Crystal record: SrCa3Te3S (Amm2)

This crystal was built from SrCa3S4 (Cmmm) by replacing 75% of the S by Te in an ordered pattern.

Method
We optimised the atoms and lattice with plane-wave r2SCAN in our DFT code, keeping the symmetry. We then ran the hybrid HSE06 (our DFT code) on the result. For comparison we relaxed it with PBEsol (our DFT code) and the machine-learned potential PET-MAD-S 1.6.

Computing times, on virtual CPUs of a shared AMD EPYC server
Method | k-points | One run
r2SCAN (our DFT code) | 4×4×6 | 78 s on 1 CPU
PBEsol (our DFT code) | 4×4×6 | 57 s on 1 CPU
r2SCAN+D3(BJ)-ATM (our DFT code) | 4×4×6 | 44 s on 1 CPU
HSE06 (our DFT code) | 2×2×4 | 57 s on 1 CPU
DD-RSH-CAM (VASP) | 2×2×4 | not given
PET-MAD-S 1.6 | n/a | 1.7 s on 1 CPU
One run is the wall time to compute the 8-atom cell from scratch, at fixed geometry with those k-points, plus any analysis of its bands, orbitals and charges, which differs between methods. One run of DD-RSH-CAM (VASP) leaves out the run for its permittivity.

Spin-orbit coupling is left out of the properties listed below, though the crystal holds Te. The formation energy's elemental references include the S8 molecule.

Structure
The crystal is orthorhombic (Amm2). Its primitive cell in extended XYZ format, in Å:
8
Lattice="4.4542 -6.3291 0 4.4542 6.3291 0 0 0 4.4362" pbc="T T T"
S 2.293 0 2.218
Te 6.605 0 2.218
Te 4.454 -3.106 0
Te 4.454 3.106 0
Ca 4.3 0 0
Ca 2.234 3.067 2.218
Ca 2.234 -3.067 2.218
Sr 0.153 0 0

Sr has 2 S at 3.08 and 4 Te at 3.23 to 3.31 Å.

Properties
Property | r2SCAN | HSE06 | PBEsol | PET-MAD-S 1.6
Band gap (eV) | 1.88 | 2.28 | 1.30 | n/a
Formation energy (eV/atom) | −2.034 | n/a | −1.768 | −2.056
Volume per atom (Å³) | 31.27 | n/a | 30.02 | 31.21
Mean static permittivity | 13.2 | n/a | 13.9 | n/a
Bulk modulus (GPa) | n/a | n/a | 43 | 42
Harmonic-mean hole mass (m_e) | 0.43 | n/a | 0.36 | n/a
Long-wavelength refractive index | 2.35 | n/a | 2.54 | n/a

In r2SCAN the gap is direct; the valence edge is mainly Te p; the conduction edge is mainly Ca d and Sr d.

Stability
At 0 K, r2SCAN finds no imaginary vibration at the zone centre. Its r2SCAN energy of mixing from SrCa3S4 and SrCa3Te4 in the Cmmm structure is +44 meV/atom.